Magnetic moments of KTl2FeF6 (Fm-3m)

The starting structure is that of KTl2GaF6 (Fm-3m), with Ga replaced by Fe.

Method
VASP relaxed the atoms and the lattice in PBE+U, with PBE PAW potentials (F, K_sv, Fe_pv, Tl_d), a 520 eV cutoff, Gaussian smearing of 0.05 eV, U = 5.3 eV on Fe d and 5×5×5 k-points along the computed cell's own vectors. r2SCAN was run once at that geometry, with no U, from the same starting spins. The spins are collinear and spin–orbit coupling is left out, so no moment has an orbital part. An atom's moment is the part within a sphere round it, so the atoms' moments needn't add up to the cell's. In a test, such moments on V to Ni lay typically 0.2 to 0.4 μB from measured ordered moments. In a test, a search of spin orders like the one below ended with antiparallel spins for three in four known antiferromagnets, and with parallel ones for seven in eight ferromagnets.

Computing times, on virtual CPUs of a shared Intel Xeon server
Method | k-points | Work | Runs | Total CPU time
PBE+U (VASP) | 5×5×5 | 1 cell of 10 atoms, relaxed | 6 | 2.4 h
r2SCAN (VASP) | 5×5×5 | 1 cell of 10 atoms, fixed geometry | 1 | 17 min
A total includes any relaxation, mostly from another method's geometry, and further runs for band edges, spin states, other properties or references, whose cells and meshes can differ.

A machine-learned potential finds that the relaxed structure, once disturbed, distorts and gains about 15 meV per atom or more. The PBE+U formation energy is against the pure elements, each relaxed by the same method but with no U on Fe. It includes the fitted corrections of Wang et al. (2021) that the Materials Project uses: −0.462 eV for each F and −2.256 eV for each Fe. In a test on known compounds, such values lay typically 0.05 eV per atom from measured enthalpies, and over 0.18 in one case of ten. It doesn't show whether the crystal is stable against other compounds.

Results
Net spin moment of the 10-atom cell: PBE+U gives 5.00 μB, r2SCAN gives 5.00 μB
Formation energy: PBE+U gives −2.529 eV/atom
Volume: PBE+U gives 18.35 Å³ per atom

In PBE+U the state given has parallel spins, and a gap at the computed k-points. Its spins started with sizes of 5 μB on Fe. The crystal was first relaxed from a start with parallel spins, and two other patterns of signs were then tried at that geometry. The first state is the one given. The nearest other had antiparallel spins that cancel, and lay within 1 meV per atom of Fe of it, above or below. So small a difference leaves the true order open. The relaxation kept the symmetry of the atoms and their starting spins. Any distortions of under 0.02 Å were then averaged out.

Structure
The crystal is cubic (Fm-3m). Its 10-atom cell in POSCAR format:
KTl2FeF6
1.0
0 4.5106 4.5106
4.5106 0 4.5106
4.5106 4.5106 0
F K Fe Tl
6 1 1 2
Direct
0.7825 0.2175 0.2175
0.2175 0.7825 0.7825
0.2175 0.7825 0.2175
0.7825 0.2175 0.7825
0.2175 0.2175 0.7825
0.7825 0.7825 0.2175
0.5 0.5 0.5
0 0 0
0.25 0.25 0.25
0.75 0.75 0.75

Spin moments in μB, in the same order of atoms:
PBE+U: 0.08 0.08 0.08 0.08 0.08 0.08 0.01 4.42 0.00 0.00
r2SCAN: 0.10 0.10 0.10 0.10 0.10 0.10 0.01 4.28 0.00 0.00